Relaxed structures: GaAlAs2

The Al and Ga atoms of GaAlAs2 were arranged in different patterns on the sites that they share. All patterns used one cell of 16 atoms with 8 of these sites, and the atoms and the lattice relaxed.

GaAlAs2 (Ima2), relaxed in PBEsol (GPAW):
{"group": "Ima2", "cell": {"a": 8.043, "b": 8.042, "c": 11.378}, "sites": [["Al", "4a", 0, 0, 0.0005], ["Al", "4b", 0.25, 0.2492, 0.2502], ["As", "4b", 0.25, 0.0005, 0.1249], ["As", "4b", 0.25, 0.0008, 0.6256], ["As", "8c", 0.0007, 0.2493, 0.8752], ["Ga", "4a", 0, 0, 0.5001], ["Ga", "4b", 0.25, 0.7499, 0.7503]]}

GaAlAs2 (F-43m), relaxed in PBEsol (GPAW):
{"group": "F-43m", "cell": {"a": 11.376}, "sites": [["Al", "16e", 0.1253, 0.1253, 0.6253], ["As", "4c", 0.25, 0.25, 0.25], ["As", "4d", 0.25, 0.25, 0.75], ["As", "24f", 0, 0, 0.2507], ["Ga", "16e", 0.1248, 0.1248, 0.1248]]}
